Trigonal B5AlSb6 from first principles

B5AlSb6 was built from Ga5AlSb6 (P3m1; itself made from GaSb by substitution) by replacing Ga by B.

Method
Our DFT code relaxed the cell in PBEsol, with our DFT code's soft PAW datasets, plane waves to 420 eV, Gaussian smearing of 0.1 eV. A copy was also relaxed with the machine-learned potential PET-OMAD-S, r2SCAN (our DFT code) and PBE (VASP).

Computing times, on virtual CPUs of a shared Intel Xeon (Granite Rapids) server
Method | k-points | One run
PBEsol (our DFT code) | 10×10×2 | 91 s on 1 CPU
PBE (VASP) | 10×10×2 | not given
r2SCAN (our DFT code) | 10×10×2 | 71 s on 1 CPU
HSE06 (our DFT code) | 6×6×1 | 3.1 min on 2 CPUs
PET-OMAD-S | n/a | under 1 s on 1 CPU
One run is the wall time to compute the 12-atom cell from scratch, at fixed geometry with those k-points, plus any analysis of its bands, orbitals and charges, which differs between methods.

The density of states is a broadened average over interpolated bands, and can be 20% or more from the value at the Fermi level itself. PBEsol: This metal's shear constants change too much with the k-mesh or smearing to give.

Structure
The crystal is trigonal (P3m1). Its primitive cell in extended XYZ format, in Å:
12
Lattice="3.7587 0 0 -1.8794 3.2551 0 0 0 18.9836" pbc="T T T"
Al 0 2.17 3.072
B 0 0 18.646
B 1.879 1.085 6.655
B 0 0 9.649
B 0 2.17 12.65
B 1.879 1.085 15.648
Sb 0 2.17 0.408
Sb 1.879 1.085 4.39
Sb 0 0 7.384
Sb 0 2.17 10.385
Sb 1.879 1.085 13.382
Sb 0 0 16.378

Stability
At 0 K, PBEsol finds no imaginary vibration at the zone centre. In PBEsol it is unstable against its elements.

Properties
Property | PBEsol | PET-OMAD-S | r2SCAN | PBE
Formation energy (eV/atom) | 0.376 | 0.366 | 0.320 | 0.383
Volume per atom (Å³) | 19.36 | 19.36 | 19.73 | 20.04
Bulk modulus (GPa) | 87 | 87 | n/a | n/a
Density of states within 0.4 eV of E_F (states/eV per atom) | 0.11 | n/a | 0.08 | 0.10
Highest phonon at Γ (cm⁻¹) | 599 | 593 | n/a | n/a

It has no band gap in PBEsol.